Relaxed structures: Pt2STe

One point defect at a time was put into a sheet of Pt2STe: S vacancy; Te vacancy. The perfect cell has 36 atoms. Its lattice was held, and the atoms relaxed.

A sheet of Pt2STe, relaxed in LDA (VASP):
36
Lattice="11.1703 0 0 -5.5852 9.6738 0 0 0 16.9309" pbc="T T F"
S 0 0 6.572
S 3.723 0 6.572
S 7.447 0 6.572
S -1.862 3.225 6.572
S 1.862 3.225 6.572
S 5.585 3.225 6.572
S -3.723 6.449 6.572
S 0 6.449 6.572
S 3.723 6.449 6.572
Pt 1.862 1.075 7.406
Pt 5.585 1.075 7.406
Pt 9.309 1.075 7.406
Pt 0 4.299 7.406
Pt 3.723 4.299 7.406
Pt 7.447 4.299 7.406
Pt -1.862 7.524 7.406
Pt 1.862 7.524 7.406
Pt 5.585 7.524 7.406
Pt 0 2.15 8.995
Pt 3.723 2.15 8.995
Pt 7.447 2.15 8.995
Pt -1.862 5.374 8.995
Pt 1.862 5.374 8.995
Pt 5.585 5.374 8.995
Pt -3.723 8.599 8.995
Pt 0 8.599 8.995
Pt 3.723 8.599 8.995
Te 0 0 10.413
Te 3.723 0 10.413
Te 7.447 0 10.413
Te -1.862 3.225 10.413
Te 1.862 3.225 10.413
Te 5.585 3.225 10.413
Te -3.723 6.449 10.413
Te 0 6.449 10.413
Te 3.723 6.449 10.413

A neutral S vacancy in a sheet of Pt2STe, 36-atom cell, relaxed in LDA (VASP):
35
Lattice="11.1703 0 0 -5.5852 9.6738 0 0 0 16.9309" pbc="T T F"
S -1.856 3.231 6.549
S 1.856 3.231 6.549
S 0 6.449 6.455
S -3.715 6.451 6.549
S 3.715 6.451 6.549
S -1.859 9.665 6.549
S 1.859 9.665 6.549
S 5.585 3.225 6.72
Pt 0 4.33 7.348
Pt -1.835 7.509 7.348
Pt 1.835 7.509 7.348
Pt 5.585 1.061 7.455
Pt 2 1.155 7.475
Pt 9.17 1.155 7.475
Pt 3.711 4.306 7.455
Pt 7.459 4.306 7.455
Pt 5.585 7.364 7.475
Pt 0 2.165 8.907
Pt -3.71 8.591 8.907
Pt 3.71 8.591 8.907
Pt -1.834 5.39 8.991
Pt 1.834 5.39 8.991
Pt 0 8.567 8.991
Pt 3.767 2.175 9.094
Pt 7.404 2.175 9.094
Pt 5.585 5.324 9.094
Te 0 0 10.243
Te -1.816 3.248 10.414
Te 1.816 3.248 10.414
Te 0 6.449 10.444
Te -3.68 6.477 10.414
Te 3.68 6.477 10.414
Te -1.864 9.622 10.414
Te 1.864 9.622 10.414
Te 5.585 3.225 10.527

A neutral Te vacancy in a sheet of Pt2STe, 36-atom cell, relaxed in LDA (VASP) (doubtful: a reported test of magnetic order or of stability may not show what is said of it):
35
Lattice="11.1703 0 0 -5.5852 9.6738 0 0 0 16.9309" pbc="T T F"
S -1.887 3.306 6.465
S 1.887 3.306 6.465
S -3.665 6.386 6.465
S 0 6.449 6.543
S 3.665 6.386 6.465
S -1.778 9.655 6.465
S 1.778 9.655 6.465
S 5.585 3.225 6.618
Pt 2.052 1.185 7.308
Pt 9.118 1.185 7.308
Pt 5.585 7.304 7.308
S 0 0 7.447
Pt 0 4.32 7.449
Pt -1.844 7.514 7.449
Pt 1.844 7.514 7.449
Pt 5.585 1.081 7.46
Pt 3.728 4.297 7.46
Pt 7.442 4.297 7.46
Pt 0 1.999 8.836
Pt -3.854 8.674 8.836
Pt 3.854 8.674 8.836
Pt -1.857 5.377 9.039
Pt 1.857 5.377 9.039
Pt 0 8.594 9.039
Pt 3.751 2.166 9.077
Pt 7.419 2.166 9.077
Pt 5.585 5.342 9.077
Te -1.729 3.155 10.363
Te 1.729 3.155 10.363
Te -3.718 6.599 10.363
Te 3.718 6.599 10.363
Te -1.988 9.594 10.363
Te 1.988 9.594 10.363
Te 5.585 3.225 10.484
Te 0 6.449 10.453
